Relaxed structures: Ga3Al2Sb5

One point defect at a time was put into Ga3Al2Sb5: Al-on-Ga antisite (site 3 of 3); Sb vacancy (site 3 of 5); Sb vacancy (site 4 of 5). The perfect cell has 30 atoms. Its lattice was held, and the atoms relaxed.

Ga3Al2Sb5 (Cm), relaxed in PBE (VASP):
{"group": "Cm", "cell": {"a": 14.59, "b": 4.406, "c": 10.771, "beta": 119.59}, "sites": [["Al", "2a", 0.0999, 0.5, 0.4001], ["Al", "2a", 0.4001, 0, 0.6002], ["Ga", "2a", 0.0003, 0, 0.9999], ["Ga", "2a", 0.2003, 0, 0.8009], ["Ga", "2a", 0.2996, 0.5, 0.1991], ["Sb", "2a", 0.0002, 0, 0.7501], ["Sb", "2a", 0.1, 0.5, 0.1497], ["Sb", "2a", 0.1999, 0, 0.5504], ["Sb", "2a", 0.3003, 0.5, 0.95], ["Sb", "2a", 0.3995, 0, 0.3494]]}

A neutral Al-on-Ga antisite (site 3 of 3) in Ga3Al2Sb5 (Cm), 30-atom cell, relaxed in PBE (VASP):
30
Lattice="7.2948 -6.6092 -0.0049 7.2948 6.6092 -0.0049 -5.3116 0 9.3703" pbc="T T T"
Ga 7.293 -6.608 -0.004
Ga 7.289 -2.203 -0.002
Ga 7.293 2.202 -0.004
Sb 9.941 -2.203 0.464
Sb 2.649 0.002 0.467
Sb 9.944 2.202 0.462
Ga 3.313 -2.203 1.862
Ga 10.608 -0.001 1.861
Ga 3.313 2.204 1.866
Sb 5.962 -2.203 2.337
Sb 13.26 -0.001 2.33
Sb 5.965 2.204 2.335
Al 6.628 -4.408 3.738
Al 6.628 0.002 3.738
Al 6.631 4.406 3.739
Sb 1.992 -2.203 4.21
Sb 9.284 0 4.206
Sb 1.989 2.203 4.211
Al 2.651 -4.408 5.616
Al 2.651 0.001 5.616
Al 2.653 4.406 5.618
Sb 5.305 -4.41 6.089
Sb 5.305 0.004 6.089
Sb 5.306 4.406 6.089
Al 5.964 -2.203 7.494
Ga -1.33 -0.003 7.503
Ga 5.965 2.206 7.498
Sb 1.321 -4.406 7.964
Sb 1.321 0 7.964
Sb 1.324 4.406 7.964

A neutral Sb vacancy (site 3 of 5) in Ga3Al2Sb5 (Cm), 30-atom cell, relaxed in PBE (VASP):
29
Lattice="7.2948 -6.6092 -0.0049 7.2948 6.6092 -0.0049 -5.3116 0 9.3703" pbc="T T T"
Ga 7.288 2.202 0.058
Sb 9.957 2.192 0.422
Sb 9.993 -2.292 0.491
Ga 3.228 1.711 1.426
Ga 10.606 -0.038 1.858
Ga 3.442 -2.499 2.098
Sb 5.847 2.221 2.321
Sb 6.064 -2.163 2.351
Sb -1.318 0.025 2.397
Al 6.634 0.086 3.745
Al 6.692 -4.382 3.816
Al 6.55 4.39 3.796
Sb 2.078 2.175 4.027
Sb 9.299 0.011 4.218
Sb 1.936 -2.155 4.27
Al 2.722 4.36 5.536
Al 2.736 -4.39 5.601
Al 2.604 0.096 5.646
Sb 5.282 0.057 6.085
Sb 5.36 -4.437 6.178
Sb 5.318 4.612 6.223
Ga 5.948 2.297 7.426
Ga 5.913 -2.145 7.483
Sb 1.337 -4.295 7.924
Sb 1.33 4.346 7.886
Sb 1.204 0.067 7.981
Ga -1.605 0.17 8.136
Ga 8.88 0.017 9.242
Ga 2.058 -2.088 9.335

A neutral Sb vacancy (site 4 of 5) in Ga3Al2Sb5 (Cm), 30-atom cell, spin-polarized, relaxed in PBE (VASP):
29
Lattice="7.2948 -6.6092 -0.0049 7.2948 6.6092 -0.0049 -5.3116 0 9.3703" pbc="T T T"
Ga 7.297 -2.106 0.036
Ga 7.294 6.545 -0.002
Sb 9.943 -2.198 0.395
Sb 2.716 -0.017 0.454
Sb 9.848 2.159 0.487
Ga 3.334 -2.253 1.862
Ga 10.461 -0.061 1.943
Ga 3.316 2.231 1.858
Sb 13.196 -0.022 2.34
Sb 5.968 -2.229 2.4
Sb 5.958 2.146 2.366
Al 6.67 4.395 3.725
Al 6.676 -4.482 3.777
Al 6.105 -0.044 4.037
Sb 2.068 -2.198 4.24
Sb 8.959 -0.052 4.279
Sb 2.093 2.088 4.261
Al 3.413 -0.106 5.449
Al 2.63 -4.486 5.57
Al 2.57 4.378 5.635
Sb 5.271 4.44 6.048
Sb 5.29 -4.386 6.088
Ga 5.721 -1.885 7.229
Ga -1.191 0.024 7.475
Sb 1.553 -0.019 7.743
Ga 6.063 2.508 7.711
Sb 1.143 4.422 7.931
Sb 1.396 -4.401 8.001
Ga 1.879 2.162 9.3
